Relaxed structures: Si2GeO6

One point defect at a time was put into Si2GeO6: O vacancy (site 3 of 3); Cu interstitial. The perfect cell has 54 atoms. Its lattice was held, and the atoms relaxed.

A neutral O vacancy (site 3 of 3) in Si2GeO6 (C2), 54-atom cell, relaxed in PBE:
53
Lattice="-0.1006 8.8051 0 5.5222 4.4024 7.4989 5.5222 4.4024 -7.4989" pbc="T T T"
O 6.144 5.663 -6.208
O 4.776 11.969 -6.197
Ge 5.517 4.408 -5.151
O 6.737 12.593 -4.166
O 4.201 4.999 -4.144
Si 3.609 6.444 -3.657
O 4.834 7.523 -3.678
O 6.096 10.058 -3.717
Si 7.326 11.138 -3.701
Ge 5.525 8.774 -2.665
O 2.57 2.422 -2.276
O 2.974 6.249 -2.168
O 7.946 11.294 -2.202
O 6.874 8.126 -1.745
O 1.225 8.213 -1.658
O 4.282 9.372 -1.58
Si 7.572 6.646 -1.519
O 9.777 9.441 -1.503
O 6.373 5.512 -1.412
Si 1.794 6.767 -1.16
Si 3.617 10.813 -1.189
O 4.784 11.958 -1.195
Si 9.089 10.865 -1.117
Ge 5.497 13.247 -0.241
O 8.332 6.744 -0.082
O 2.435 6.975 0.32
O 2.948 10.624 0.285
O 8.385 10.65 0.335
O 4.333 5.157 0.743
O 1.347 3.776 0.791
O 6.716 12.65 0.877
O 9.824 13.766 1.072
Si 9.128 15.237 1.238
Si 1.872 2.317 1.3
Si 3.641 6.514 1.319
O 4.774 7.685 1.415
Si 7.258 11.196 1.387
O 5.997 10.161 1.494
Ge 5.364 8.897 2.541
O 8.24 15.19 2.593
O 2.453 2.491 2.807
O 2.986 6.23 2.788
O 7.95 11.375 2.848
O 6.672 8.246 3.525
O 4.07 9.416 3.629
O 6.107 5.654 3.825
Si 7.313 6.766 3.796
Si 3.38 10.868 4.015
O 4.621 11.955 3.994
Ge 5.489 4.424 4.916
O 4.728 7.615 6.379
O 6.072 10.1 6.366
Ge 5.495 8.806 7.411

A neutral Cu interstitial in Si2GeO6 (C2), 54-atom cell, relaxed in PBE:
{"group": "C2", "cell": {"a": 14.125, "b": 14.998, "c": 8.806, "beta": 127.91}, "sites": [["Cu", "2a", 0, 0.2759, 0], ["Ge", "4c", 0.2449, 0.7416, 0.2464], ["Ge", "4c", 0.2476, 0.4081, 0.2477], ["Ge", "4c", 0.2483, 0.0746, 0.2468], ["O", "4c", 0.0237, 0.4415, 0.3192], ["O", "4c", 0.0243, 0.2726, 0.802], ["O", "4c", 0.0248, 0.774, 0.319], ["O", "4c", 0.026, 0.6075, 0.8092], ["O", "4c", 0.0263, 0.1062, 0.3205], ["O", "4c", 0.0269, 0.9402, 0.808], ["O", "4c", 0.128, 0.4746, 0.0613], ["O", "4c", 0.1285, 0.8083, 0.0594], ["O", "4c", 0.1309, 0.1442, 0.0582], ["O", "4c", 0.1331, 0.6424, 0.5705], ["O", "4c", 0.134, 0.3109, 0.5768], ["O", "4c", 0.1347, 0.9761, 0.57], ["O", "4c", 0.189, 0.0052, 0.3318], ["O", "4c", 0.1904, 0.3394, 0.3406], ["O", "4c", 0.1911, 0.6733, 0.3404], ["O", "4c", 0.1944, 0.1686, 0.8314], ["O", "4c", 0.1953, 0.8369, 0.8387], ["O", "4c", 0.1959, 0.5048, 0.8432], ["Si", "4c", 0.0805, 0.6743, 0.3541], ["Si", "4c", 0.0816, 0.006, 0.3528], ["Si", "4c", 0.082, 0.8399, 0.8458], ["Si", "4c", 0.0822, 0.5078, 0.8489], ["Si", "4c", 0.0834, 0.17, 0.8405], ["Si", "4c", 0.0836, 0.3436, 0.3636]]}
